Relaxed structures: NbWSe4

Biaxial strain was applied to NbWSe4 in the (0001) plane. Positive strain is tensile. The atoms and the rest of the lattice relaxed, so that the only stress is the imposed one.

NbWSe4 (P-6m2), +1.2% biaxial strain in the (0001) plane, relaxed in PBE+D3(BJ) (GPAW):
{"group": "P-6m2", "cell": {"a": 3.385, "c": 12.592}, "sites": [["Nb", "1a", 0, 0, 0], ["Se", "2g", 0, 0, 0.3694], ["Se", "2h", "1/3", "2/3", 0.1344], ["W", "1d", "1/3", "2/3", 0.5]]}

NbWSe4 (P-6m2), +2.4% biaxial strain in the (0001) plane, relaxed in PBE+D3(BJ) (GPAW):
{"group": "P-6m2", "cell": {"a": 3.425, "c": 12.537}, "sites": [["Nb", "1a", 0, 0, 0], ["Se", "2g", 0, 0, 0.3699], ["Se", "2h", "1/3", "2/3", 0.1338], ["W", "1d", "1/3", "2/3", 0.5]]}

NbWSe4 (P-6m2), +3.6% biaxial strain in the (0001) plane, relaxed in PBE+D3(BJ) (GPAW):
{"group": "P-6m2", "cell": {"a": 3.465, "c": 12.478}, "sites": [["Nb", "1a", 0, 0, 0], ["Se", "2g", 0, 0, 0.3704], ["Se", "2h", "1/3", "2/3", 0.1333], ["W", "1d", "1/3", "2/3", 0.5]]}

NbWSe4 (P-6m2), +3.6% biaxial strain in the (0001) plane, other dimensions held, relaxed in PBE+D3(BJ) (GPAW):
{"group": "P-6m2", "cell": {"a": 3.465, "c": 12.636}, "sites": [["Nb", "1a", 0, 0, 0], ["Se", "2g", 0, 0, 0.3718], ["Se", "2h", "1/3", "2/3", 0.1319], ["W", "1d", "1/3", "2/3", 0.5]]}
